Computed properties of VNi (P4/mmm)

The starting structure is a calculated one from the Alexandria database (agm002030005).

We optimised the atoms and lattice with plane-wave r2SCAN in our DFT code, keeping the symmetry. For comparison we relaxed it with the hybrid HSE06 (our DFT code), PBEsol (GPAW) and the machine-learned potential PET-OMat-S.

Computing times, on virtual CPUs of a shared AMD EPYC server
Method | k-points | One run
r2SCAN (our DFT code) | 16×16×11 | 31 s on 1 CPU
r2SCAN (VASP) | 16×16×11 | not given
PBEsol (GPAW) | 16×16×11 | not given
v2-sregTM (VASP) | 16×16×11 | not given
r2SCAN+SOC (VASP) | 16×16×11 | not given
r2SCAN (our DFT code, second run) | 16×16×11 | 21 s on 1 CPU
HISS (our DFT code) | 13×13×9 | 48 s on 2 CPUs
HSE06 (our DFT code) | 13×13×9 | 43 s on 2 CPUs
RPA@PBEsol (VASP) | n/a | not given
PET-OMat-S | n/a | under 1 s on 1 CPU
One run is the wall time to compute the 2-atom cell from scratch, at fixed geometry with those k-points, plus any analysis of its bands, orbitals and charges, which differs between methods. The RPA's time for a cell covers about twenty starts of its program, on the primitive cell and several k-meshes, which count as one run.

The properties listed below are for a state with no moment on Ni. The Fermi velocity is from interpolated bands, which at times puts it 10 to 20% too low. HSE06 tends to make a metal's bands too wide and its moments too large, so a GGA is often nearer to measurement. The density of states is a broadened average over interpolated bands, and can be 20% or more from the value at the Fermi level itself.

Tetragonal, P4/mmm (No. 123), with a = 2.498 Å, c = 3.709 Å
V 1a (0, 0, 0)
Ni 1d (1/2, 1/2, 1/2)

At 0 K, PBEsol finds no imaginary vibration at the zone centre. The RPA's numerical error is about 5 meV per atom in a crystal with a clear gap and 15 in one without (40 in a magnetic metal), or at times three times that, so it doesn't resolve smaller differences. Its formation energies count from magnetic elements whose own energies can be 0.1 to 0.2 eV per atom off. In RPA@PBEsol (VASP), at the r2SCAN geometry and so with some strain energy, this crystal's formation energy from the elements is −0.161 eV/atom.

Property | Method and value
Formation energy (eV/atom) | r2SCAN gives −0.184, HSE06 gives −0.114, PBEsol gives −0.208, PET-OMat-S gives −0.192
Volume per atom (Å³) | r2SCAN gives 11.58, HSE06 gives 11.47, PBEsol gives 11.49, PET-OMat-S gives 11.86
Bulk modulus (GPa) | HSE06 gives 229, PET-OMat-S gives 193
Density of states at E_F (states/eV per atom) | r2SCAN gives 0.86, HSE06 gives 0.58, PBEsol gives 0.93
Shear modulus (GPa) | HSE06 gives 92, PET-OMat-S gives 87
Debye temperature from elasticity (K) | HSE06 gives 505, PET-OMat-S gives 491
Highest phonon at Γ (cm⁻¹) | HSE06 gives 289, PBEsol gives 286, PET-OMat-S gives 276
Mean Fermi velocity (10⁵ m/s) | r2SCAN gives 3.8, HSE06 gives 5.2, PBEsol gives 3.7

It has no band gap in r2SCAN, and the states at the Fermi level are mainly V d and Ni d. It has none in HISS or HSE06 either.